Computed properties of PtNiCu6 (C2/m)

The starting structure is that of Cu (Fm-3m), with 1/8 of the Cu replaced by Pt and 1/8 of the Cu replaced by Ni in one ordered arrangement.

Our DFT code relaxed the cell in r2SCAN, with our DFT code's soft PAW datasets, plane waves to 500 eV, Gaussian smearing of 0.1 eV. That geometry also served for the hybrid HSE06 (our DFT code). A copy was also relaxed with PBEsol (our DFT code) and the machine-learned potential MACE-MPA-0.

Computing times, on virtual CPUs of a shared Intel Xeon server
Method | k-points | One run
r2SCAN (our DFT code) | 11×11×6 | 3 min on 2 CPUs
r2SCAN (VASP) | 11×11×6 | not given
PBEsol (our DFT code) | 11×11×6 | 2 min on 2 CPUs
r2SCAN (our DFT code, second run) | 11×11×6 | 4.4 min on 1 CPU
HSE06 (our DFT code) | 10×10×6 | 3.9 min on 12 CPUs
MACE-MPA-0 | n/a | under 1 s on 1 CPU
One run is the wall time to compute the 8-atom cell from scratch, at fixed geometry with those k-points, plus any analysis of its bands, orbitals and charges, which differs between methods.

The properties listed below are for a state with no moment on Ni. HSE06 tends to make a metal's bands too wide and its moments too large, so a GGA is often nearer to measurement. The density of states is a broadened average over interpolated bands, and can be 20% or more from the value at the Fermi level itself.

The crystal is monoclinic, C2/m (No. 12), with a = 7.980 Å, b = 3.649 Å, c = 7.314 Å, β = 117.1°. Its sites are Ni 2d (0, 1/2, 1/2); Cu 4i (0.000, 0, 0.741), 4i (0.255, 0, 0.136), 4i (0.247, 0, 0.618); Pt 2b (0, 1/2, 0).

Property | Method and value
Formation energy (eV/atom) | r2SCAN gives −0.049, PBEsol gives −0.043, MACE-MPA-0 gives −0.054
Volume per atom (Å³) | r2SCAN gives 11.85, PBEsol gives 11.71, MACE-MPA-0 gives 12.35
Bulk modulus (GPa) | PBEsol gives 190, MACE-MPA-0 gives 152
Density of states at E_F (states/eV per atom) | r2SCAN gives 0.39, HSE06 gives 0.25, PBEsol gives 0.42
Shear modulus (GPa) | PBEsol gives 61, MACE-MPA-0 gives 54
Debye temperature from elasticity (K) | PBEsol gives 343, MACE-MPA-0 gives 325
Highest phonon at Γ (cm⁻¹) | PBEsol gives 259, MACE-MPA-0 gives 230

It has no band gap in r2SCAN. It has none in HSE06 either.

At 0 K, PBEsol finds no imaginary vibration at the zone centre.